SnZnO2 (P21/m)

The starting structure is that of SnO (P4/nmm), with 1/2 of the Sn replaced by Zn in one ordered arrangement.

Method
Our DFT code relaxed the cell in PBE+D3(BJ), with our DFT code's soft PAW datasets, plane waves to 420 eV, Gaussian smearing of 0.02 eV. That geometry also served for the hybrid HSE06@PBE (GPAW). A copy was also relaxed with r2SCAN+rVV10 (our DFT code).

Computing times, on virtual CPUs of a shared Intel Xeon (Granite Rapids) server
Method | k-points | One run
PBE+D3(BJ) (our DFT code) | 3×7×5 | 35 s on 1 CPU
r2SCAN+rVV10 (our DFT code) | 3×7×5 | 3.1 min on 1 CPU
HSE06@PBE (GPAW) | 2×4×3 | not given
One run is the wall time to compute the 8-atom cell from scratch, at fixed geometry with those k-points, plus any analysis of its bands, orbitals and charges, which differs between methods.

A machine-learned potential finds that this structure, once disturbed, distorts and gains at least 85 meV per atom. The HSE06@PBE k-mesh misses a band edge, which was reached by a step of 0.31 eV along the PBE+D3(BJ) bands.

Structure
{"space_group": "P21/m (No. 11)", "abc_angstrom": [4.81, 3.436, 7.395], "angles": [90, 99.8, 90], "sites": [["O", "2e", 0.1501, 0.75, 0.1193], ["O", "2e", 0.2801, 0.25, 0.4124], ["Zn", "2e", 0.5266, 0.25, 0.6597], ["Sn", "2e", 0.9204, 0.25, 0.1974]]}

Properties
Property | Method and value
Band gap (eV) | PBE+D3(BJ) gives 0.94, HSE06@PBE gives 1.78, r2SCAN+rVV10 gives 1.18
Formation energy (eV/atom) | PBE+D3(BJ) gives −1.219, r2SCAN+rVV10 gives −1.382
Volume per atom (Å³) | PBE+D3(BJ) gives 15.05, r2SCAN+rVV10 gives 14.72
Harmonic-mean electron mass (m_e) | PBE+D3(BJ) gives 0.396, r2SCAN+rVV10 gives 0.380

In PBE+D3(BJ) the gap is indirect; the valence edge is mainly O p and Sn s.

Stability
At 0 K, PBE+D3(BJ) finds it unstable against strain, though PBE+D3(BJ) in the program VASP finds no imaginary vibration at the zone centre.